Relaxed structures: PtSi

One point defect at a time was put into PtSi: Si-on-Pt antisite; Si interstitial. The perfect cell has 32 atoms. Its lattice was held, and the atoms relaxed.

A neutral Si interstitial in PtSi (Pnma), 32-atom cell, relaxed in PBE (VASP):
33
Lattice="-5.6568 0 -5.9781 5.6568 0 -5.9781 5.6568 -7.271 0" pbc="T T T"
Pt -0.001 -0.884 -10.81
Pt 2.817 -4.584 -10.097
Si 6.685 -6.398 -9.45
Si 0.823 -2.727 -9.443
Si 4.509 -2.727 -9.369
Si -0.999 -0.931 -8.465
Si 4.715 -4.862 -8.406
Pt 2.847 -6.402 -7.814
Pt 8.504 -6.323 -7.814
Pt 2.581 -2.727 -7.824
Pt 5.721 -6.499 -7.063
Pt -0.181 -2.727 -7.056
Pt 5.59 -2.727 -7.118
Si 1.878 -4.569 -6.471
Si 7.428 -4.537 -6.476
Si -3.886 -0.917 -6.476
Si 1.878 -0.884 -6.471
Si -2.076 -2.727 -5.614
Si 3.846 -6.404 -5.488
Si 9.503 -6.32 -5.488
Si 3.813 -2.727 -5.535
Pt 0.091 -4.606 -4.815
Pt 5.656 -4.569 -4.832
Pt 0.091 -0.848 -4.815
Pt 2.903 -4.564 -4.159
Pt 2.903 -0.889 -4.159
Pt -2.84 -0.869 -4.119
Si 1.251 -2.727 -3.728
Si 6.685 -6.327 -3.472
Si 4.658 -4.523 -2.487
Si -0.942 -0.591 -2.427
Pt 2.712 -2.727 -1.896
Pt 5.721 -6.226 -1.085
